Tetragonal ZrCu4Al8 from first principles

ZrCu4Al8 was modelled from UCu4Al8 (I4/mmm) by replacing U by Zr.

Method
The geometry is from PBEsol (our DFT code, 420 eV cutoff) under symmetry constraints. Single-point runs followed with the hybrid HSE06 (our DFT code). Values from the machine-learned potential PET-OMat-S and rVV10 (our DFT code) follow a separate relaxation.

Computing times, on virtual CPUs of a shared AMD EPYC server
Method | k-points | One run
PBEsol (our DFT code) | 7×7×7 | 39 s on 1 CPU
rVV10 (our DFT code) | 7×7×7 | 16 s on 1 CPU
r2SCAN-L (VASP) | 7×7×7 | not given
r2SCAN (VASP) | 7×7×7 | not given
HSE06 (our DFT code) | 7×7×7 | 1.8 min on 16 CPUs
PET-OMat-S | n/a | under 1 s on 1 CPU
One run is the wall time to compute the 13-atom cell from scratch, at fixed geometry with those k-points, plus any analysis of its bands, orbitals and charges, which differs between methods.

HSE06 tends to make a metal's bands too wide and its moments too large, so a GGA is often nearer to measurement. The density of states is a broadened average over interpolated bands, and can be 20% or more from the value at the Fermi level itself.

Structure
{"space_group": "I4/mmm (No. 139)", "abc_angstrom": [8.625, 8.625, 5.039], "angles": [90, 90, 90], "sites": [["Al", "8i", 0, 0.3446, 0], ["Al", "8j", 0, 0.2157, 0.5], ["Cu", "8f", 0.25, 0.25, 0.25], ["Zr", "2a", 0, 0, 0]]}

Properties
Formation energy (eV/atom): PBEsol gives −0.272, PET-OMat-S gives −0.273, rVV10 gives −0.248
Volume per atom (Å³): PBEsol gives 14.42, PET-OMat-S gives 14.80, rVV10 gives 14.88
Bulk modulus (GPa): PBEsol gives 121, PET-OMat-S gives 110, rVV10 gives 111
Density of states within 0.4 eV of E_F (states/eV per atom): PBEsol gives 0.35, HSE06 gives 0.28, rVV10 gives 0.36
Shear modulus (GPa): PBEsol gives 64, PET-OMat-S gives 52, rVV10 gives 56
Debye temperature from elasticity (K): PBEsol gives 488, PET-OMat-S gives 442, rVV10 gives 461
Highest phonon at Γ (cm⁻¹): PBEsol gives 416, PET-OMat-S gives 405

It has no band gap in PBEsol. It has none in HSE06 either.

Stability
At 0 K, PBEsol finds no imaginary vibration at the zone centre.